Relaxed structures: Ba2CaHf3O9

In Ba2CaHf3O9, every Ca atom was replaced by Sr or Pb. Each began in the structure of Ba2CaHf3O9, and the atoms and the lattice relaxed within its symmetry.

Ba2SrHf3O9 (P4/mmm), relaxed in PBE (VASP):
{"group": "P4/mmm", "cell": {"a": 4.18, "c": 12.541}, "sites": [["Ba", "2h", 0.5, 0.5, 0.1683], ["Hf", "1a", 0, 0, 0], ["Hf", "2g", 0, 0, 0.3363], ["O", "1b", 0, 0, 0.5], ["O", "2f", 0, 0.5, 0], ["O", "2g", 0, 0, 0.1678], ["O", "4i", 0, 0.5, 0.3386], ["Sr", "1d", 0.5, 0.5, 0.5]]}

Ba2PbHf3O9 (P4/mmm), unstable to distortion according to a learned potential, relaxed in PBE (VASP):
{"group": "P4/mmm", "cell": {"a": 4.186, "c": 12.551}, "sites": [["Ba", "2h", 0.5, 0.5, 0.1678], ["Hf", "1a", 0, 0, 0], ["Hf", "2g", 0, 0, 0.3357], ["O", "1b", 0, 0, 0.5], ["O", "2f", 0, 0.5, 0], ["O", "2g", 0, 0, 0.1676], ["O", "4i", 0, 0.5, 0.3351], ["Pb", "1d", 0.5, 0.5, 0.5]]}

Ba2SrHf3O9 (P4/mmm), held on the lattice of Ba2CaHf3O9, relaxed in PBE (VASP):
{"group": "P4/mmm", "cell": {"a": 4.168, "c": 12.503}, "sites": [["Ba", "2h", 0.5, 0.5, 0.1684], ["Hf", "1a", 0, 0, 0], ["Hf", "2g", 0, 0, 0.3363], ["O", "1b", 0, 0, 0.5], ["O", "2f", 0, 0.5, 0], ["O", "2g", 0, 0, 0.1678], ["O", "4i", 0, 0.5, 0.3386], ["Sr", "1d", 0.5, 0.5, 0.5]]}
